Relaxed structures: Cu2HgSnSe4

In Cu2HgSnSe4, one Sn atom in 4 was replaced by Mg or Pt. All runs used one cell of 32 atoms, in which the atoms and the lattice relaxed.

Cu2HgSnSe4 (I-42m), relaxed in r2SCAN-L (VASP):
{"group": "I-42m", "cell": {"a": 5.919, "c": 11.479}, "sites": [["Cu", "4d", 0, 0.5, 0.25], ["Hg", "2a", 0, 0, 0], ["Se", "8i", 0.2411, 0.2411, 0.6424], ["Sn", "2b", 0, 0, 0.5]]}

Mg substituting for Sn in Cu2HgSnSe4 (I-42m), 1 in 4, relaxed in r2SCAN (VASP):
{"group": "I-4m2", "cell": {"a": 8.228, "c": 23.15}, "sites": [["Cu", "16j", 0.2472, 0.2522, 0.8764], ["Hg", "4e", 0, 0, 0.253], ["Hg", "4f", 0, 0.5, 0.5082], ["Mg", "2b", 0, 0, 0.5], ["Se", "8i", 0, 0.2364, 0.571], ["Se", "8i", 0, 0.2462, 0.0694], ["Se", "8i", 0, 0.2532, 0.8195], ["Se", "8i", 0, 0.2598, 0.3223], ["Sn", "2a", 0, 0, 0], ["Sn", "2c", 0, 0.5, 0.25], ["Sn", "2d", 0, 0.5, 0.75]]}

Mg substituting for Sn in Cu2HgSnSe4 (I-42m), 1 in 4, relaxed in PBEsol (VASP):
{"group": "I-4m2", "cell": {"a": 8.168, "c": 23.029}, "sites": [["Cu", "16j", 0.247, 0.2518, 0.8761], ["Hg", "4e", 0, 0, 0.2531], ["Hg", "4f", 0, 0.5, 0.5067], ["Mg", "2b", 0, 0, 0.5], ["Se", "8i", 0, 0.2385, 0.5716], ["Se", "8i", 0, 0.2482, 0.0704], ["Se", "8i", 0, 0.2508, 0.8202], ["Se", "8i", 0, 0.2577, 0.3233], ["Sn", "2a", 0, 0, 0], ["Sn", "2c", 0, 0.5, 0.25], ["Sn", "2d", 0, 0.5, 0.75]]}

Mg substituting for Sn in Cu2HgSnSe4 (I-42m), 1 in 4, relaxed in r2SCAN-L (VASP):
{"group": "I-4m2", "cell": {"a": 8.282, "c": 23.268}, "sites": [["Cu", "16j", 0.2466, 0.2521, 0.8764], ["Hg", "4e", 0, 0, 0.2534], ["Hg", "4f", 0, 0.5, 0.5088], ["Mg", "2b", 0, 0, 0.5], ["Se", "8i", 0, 0.234, 0.5711], ["Se", "8i", 0, 0.2454, 0.0695], ["Se", "8i", 0, 0.2541, 0.8196], ["Se", "8i", 0, 0.2612, 0.3226], ["Sn", "2a", 0, 0, 0], ["Sn", "2c", 0, 0.5, 0.25], ["Sn", "2d", 0, 0.5, 0.75]]}

Pt substituting for Sn in Cu2HgSnSe4 (I-42m), 1 in 4, relaxed in r2SCAN (VASP) (doubtful: two programs disagree under PBEsol):
{"group": "I-4m2", "cell": {"a": 8.27, "c": 22.707}, "sites": [["Cu", "16j", 0.2453, 0.249, 0.6226], ["Hg", "4e", 0, 0, 0.2483], ["Hg", "4f", 0, 0.5, 0.5091], ["Pt", "2b", 0, 0, 0.5], ["Se", "8i", 0, 0.2273, 0.5678], ["Se", "8i", 0, 0.2474, 0.0692], ["Se", "8i", 0, 0.2554, 0.3212], ["Se", "8i", 0, 0.2592, 0.8231], ["Sn", "2a", 0, 0, 0], ["Sn", "2c", 0, 0.5, 0.25], ["Sn", "2d", 0, 0.5, 0.75]]}

Pt substituting for Sn in Cu2HgSnSe4 (I-42m), 1 in 4, relaxed in PBEsol (VASP) (doubtful: two programs disagree under PBEsol):
{"group": "I-4m2", "cell": {"a": 8.208, "c": 22.56}, "sites": [["Cu", "16j", 0.2458, 0.2487, 0.6227], ["Hg", "4e", 0, 0, 0.248], ["Hg", "4f", 0, 0.5, 0.5084], ["Pt", "2b", 0, 0, 0.5], ["Se", "8i", 0, 0.2274, 0.5679], ["Se", "8i", 0, 0.2498, 0.0699], ["Se", "8i", 0, 0.2528, 0.3219], ["Se", "8i", 0, 0.2574, 0.8241], ["Sn", "2a", 0, 0, 0], ["Sn", "2c", 0, 0.5, 0.25], ["Sn", "2d", 0, 0.5, 0.75]]}

Pt substituting for Sn in Cu2HgSnSe4 (I-42m), 1 in 4, relaxed in r2SCAN-L (VASP):
{"group": "I-4m2", "cell": {"a": 8.34, "c": 22.721}, "sites": [["Cu", "16j", 0.2453, 0.2493, 0.6226], ["Hg", "4e", 0, 0, 0.2484], ["Hg", "4f", 0, 0.5, 0.5091], ["Pt", "2b", 0, 0, 0.5], ["Se", "8i", 0, 0.2269, 0.5685], ["Se", "8i", 0, 0.2462, 0.0695], ["Se", "8i", 0, 0.2567, 0.3214], ["Se", "8i", 0, 0.2602, 0.8234], ["Sn", "2a", 0, 0, 0], ["Sn", "2c", 0, 0.5, 0.25], ["Sn", "2d", 0, 0.5, 0.75]]}
